Relaxed structures: SnSi3

In SnSi3, a fraction x of the Sn atoms was replaced by C. Every composition used one cell of 8 atoms with 2 of these sites, and the atoms and the lattice relaxed.

SnCSi6 (Cm), relaxed in r2SCAN:
{"group": "Cm", "cell": {"a": 12.546, "b": 3.731, "c": 6.528, "beta": 99.86}, "sites": [["C", "2a", 0.4344, 0, 0.8068], ["Si", "2a", 0.0889, 0.5, 0.8486], ["Si", "2a", 0.1308, 0, 0.3982], ["Si", "2a", 0.1902, 0.5, 0.5871], ["Si", "2a", 0.3827, 0.5, 0.6604], ["Si", "2a", 0.3932, 0, 0.0849], ["Si", "2a", 0.442, 0.5, 0.3108], ["Sn", "2a", 0.1878, 0, 0.0532]]}

SnCSi6 (Cm), relaxed in PBEsol:
{"group": "Cm", "cell": {"a": 12.539, "b": 3.701, "c": 6.495, "beta": 99.96}, "sites": [["C", "2a", 0.4332, 0, 0.8036], ["Si", "2a", 0.0871, 0.5, 0.8463], ["Si", "2a", 0.1301, 0, 0.3994], ["Si", "2a", 0.1919, 0.5, 0.5896], ["Si", "2a", 0.384, 0.5, 0.663], ["Si", "2a", 0.3939, 0, 0.0827], ["Si", "2a", 0.4411, 0.5, 0.3115], ["Sn", "2a", 0.1887, 0, 0.054]]}

SnCSi6 (Cm), relaxed in HISS:
{"group": "Cm", "cell": {"a": 12.472, "b": 3.714, "c": 6.487, "beta": 99.86}, "sites": [["C", "2a", 0.4347, 0, 0.8073], ["Si", "2a", 0.0894, 0.5, 0.8509], ["Si", "2a", 0.1316, 0, 0.3977], ["Si", "2a", 0.1897, 0.5, 0.5871], ["Si", "2a", 0.3823, 0.5, 0.6597], ["Si", "2a", 0.3926, 0, 0.0847], ["Si", "2a", 0.4426, 0.5, 0.3107], ["Sn", "2a", 0.1871, 0, 0.0518]]}

SnCSi6 (Cm), relaxed in HSE06:
{"group": "Cm", "cell": {"a": 12.525, "b": 3.723, "c": 6.513, "beta": 99.86}, "sites": [["C", "2a", 0.4343, 0, 0.8065], ["Si", "2a", 0.0888, 0.5, 0.8495], ["Si", "2a", 0.1313, 0, 0.398], ["Si", "2a", 0.1901, 0.5, 0.5877], ["Si", "2a", 0.3826, 0.5, 0.6606], ["Si", "2a", 0.3932, 0, 0.0844], ["Si", "2a", 0.4423, 0.5, 0.3109], ["Sn", "2a", 0.1875, 0, 0.0524]]}
